Relaxed structures: Co2NiAl3

In Co2NiAl3, a fraction x of the Al atoms was replaced by In. Every composition used one cell of 12 atoms with 6 of these sites, and the atoms and the lattice relaxed.

Co2NiAl3 (P4/mmm), relaxed in BEEF-vdW (VASP):
{"group": "P4/mmm", "cell": {"a": 2.852, "c": 8.726}, "sites": [["Al", "1d", 0.5, 0.5, 0.5], ["Al", "2h", 0.5, 0.5, 0.1699], ["Co", "2g", 0, 0, 0.334], ["Ni", "1a", 0, 0, 0]]}

Co2NiAl3 (P4/mmm), relaxed in HSE06 (our DFT code):
{"group": "P4/mmm", "cell": {"a": 2.782, "c": 8.791}, "sites": [["Al", "1d", 0.5, 0.5, 0.5], ["Al", "2h", 0.5, 0.5, 0.172], ["Co", "2g", 0, 0, 0.3362], ["Ni", "1a", 0, 0, 0]]}

Co2NiAl3 (P4/mmm), relaxed in HISS (our DFT code):
{"group": "P4/mmm", "cell": {"a": 2.774, "c": 8.709}, "sites": [["Al", "1d", 0.5, 0.5, 0.5], ["Al", "2h", 0.5, 0.5, 0.1726], ["Co", "2g", 0, 0, 0.336], ["Ni", "1a", 0, 0, 0]]}

Co4Ni2Al5In (I4/mmm), relaxed in PBEsol (our DFT code):
{"group": "I4/mmm", "cell": {"a": 4.034, "c": 17.705}, "sites": [["Al", "2a", 0, 0, 0], ["Al", "4e", 0, 0, 0.1674], ["Al", "4e", 0, 0, 0.3312], ["Co", "8g", 0, 0.5, 0.0907], ["In", "2b", 0, 0, 0.5], ["Ni", "4d", 0, 0.5, 0.25]]}

Co4Ni2Al5In (I4/mmm), relaxed in BEEF-vdW (VASP):
{"group": "I4/mmm", "cell": {"a": 4.086, "c": 17.963}, "sites": [["Al", "2a", 0, 0, 0], ["Al", "4e", 0, 0, 0.1675], ["Al", "4e", 0, 0, 0.331], ["Co", "8g", 0, 0.5, 0.0911], ["In", "2b", 0, 0, 0.5], ["Ni", "4d", 0, 0.5, 0.25]]}

Co4Ni2Al5In (I4/mmm), relaxed in HISS (our DFT code):
{"group": "I4/mmm", "cell": {"a": 3.988, "c": 17.776}, "sites": [["Al", "2a", 0, 0, 0], ["Al", "4e", 0, 0, 0.1664], ["Al", "4e", 0, 0, 0.3324], ["Co", "8g", 0, 0.5, 0.0919], ["In", "2b", 0, 0, 0.5], ["Ni", "4d", 0, 0.5, 0.25]]}

Co4Ni2Al3In3 (I4/mmm), spin-polarized, relaxed in PBEsol (our DFT code):
{"group": "I4/mmm", "cell": {"a": 4.219, "c": 17.728}, "sites": [["Al", "2a", 0, 0, 0], ["Al", "4e", 0, 0, 0.3359], ["Co", "8g", 0, 0.5, 0.0837], ["In", "2b", 0, 0, 0.5], ["In", "4e", 0, 0, 0.1667], ["Ni", "4d", 0, 0.5, 0.25]]}

Co4Ni2Al3In3 (I4/mmm), spin-polarized, relaxed in BEEF-vdW (VASP):
{"group": "I4/mmm", "cell": {"a": 4.296, "c": 18.018}, "sites": [["Al", "2a", 0, 0, 0], ["Al", "4e", 0, 0, 0.3363], ["Co", "8g", 0, 0.5, 0.0837], ["In", "2b", 0, 0, 0.5], ["In", "4e", 0, 0, 0.1665], ["Ni", "4d", 0, 0.5, 0.25]]}

Co4Ni2Al3In3 (I4/mmm), spin-polarized, relaxed in HSE06 (our DFT code) (doubtful):
{"group": "I4/mmm", "cell": {"a": 4.296, "c": 18.265}, "sites": [["Al", "2a", 0, 0, 0], ["Al", "4e", 0, 0, 0.3327], ["Co", "8g", 0, 0.5, 0.0864], ["In", "2b", 0, 0, 0.5], ["In", "4e", 0, 0, 0.1688], ["Ni", "4d", 0, 0.5, 0.25]]}

Co4Ni2Al3In3 (I4/mmm), spin-polarized, relaxed in HISS (our DFT code) (doubtful):
{"group": "I4/mmm", "cell": {"a": 4.352, "c": 18.376}, "sites": [["Al", "2a", 0, 0, 0], ["Al", "4e", 0, 0, 0.3263], ["Co", "8g", 0, 0.5, 0.0865], ["In", "2b", 0, 0, 0.5], ["In", "4e", 0, 0, 0.1708], ["Ni", "4d", 0, 0.5, 0.25]]}

Co4Ni2AlIn5 (I4/mmm), relaxed in PBEsol (our DFT code):
{"group": "I4/mmm", "cell": {"a": 4.222, "c": 19.037}, "sites": [["Al", "2a", 0, 0, 0], ["Co", "8g", 0, 0.5, 0.0767], ["In", "2b", 0, 0, 0.5], ["In", "4e", 0, 0, 0.1625], ["In", "4e", 0, 0, 0.3357], ["Ni", "4d", 0, 0.5, 0.25]]}

Co4Ni2AlIn5 (I4/mmm), relaxed in BEEF-vdW (VASP):
{"group": "I4/mmm", "cell": {"a": 4.307, "c": 19.426}, "sites": [["Al", "2a", 0, 0, 0], ["Co", "8g", 0, 0.5, 0.0761], ["In", "2b", 0, 0, 0.5], ["In", "4e", 0, 0, 0.162], ["In", "4e", 0, 0, 0.336], ["Ni", "4d", 0, 0.5, 0.25]]}

Co4Ni2AlIn5 (I4/mmm), relaxed in HISS (our DFT code) (doubtful: the cells may be in different spin or electronic states, so their differences needn't come from the stated change):
{"group": "I4/mmm", "cell": {"a": 4.194, "c": 19.069}, "sites": [["Al", "2a", 0, 0, 0], ["Co", "8g", 0, 0.5, 0.0765], ["In", "2b", 0, 0, 0.5], ["In", "4e", 0, 0, 0.1622], ["In", "4e", 0, 0, 0.3361], ["Ni", "4d", 0, 0.5, 0.25]]}

Co2NiIn3 (P4/mmm), spin-polarized, relaxed in r2SCAN (our DFT code):
{"group": "P4/mmm", "cell": {"a": 3.126, "c": 9.278}, "sites": [["Co", "2g", 0, 0, 0.3323], ["In", "1d", 0.5, 0.5, 0.5], ["In", "2h", 0.5, 0.5, 0.1678], ["Ni", "1a", 0, 0, 0]]}

Co2NiIn3 (P4/mmm), spin-polarized, relaxed in BEEF-vdW (VASP):
{"group": "P4/mmm", "cell": {"a": 3.172, "c": 9.384}, "sites": [["Co", "2g", 0, 0, 0.3331], ["In", "1d", 0.5, 0.5, 0.5], ["In", "2h", 0.5, 0.5, 0.1684], ["Ni", "1a", 0, 0, 0]]}

Co2NiIn3 (P4/mmm), spin-polarized, relaxed in HISS (our DFT code) (doubtful):
{"group": "P4/mmm", "cell": {"a": 3.197, "c": 9.624}, "sites": [["Co", "2g", 0, 0, 0.3257], ["In", "1d", 0.5, 0.5, 0.5], ["In", "2h", 0.5, 0.5, 0.1545], ["Ni", "1a", 0, 0, 0]]}
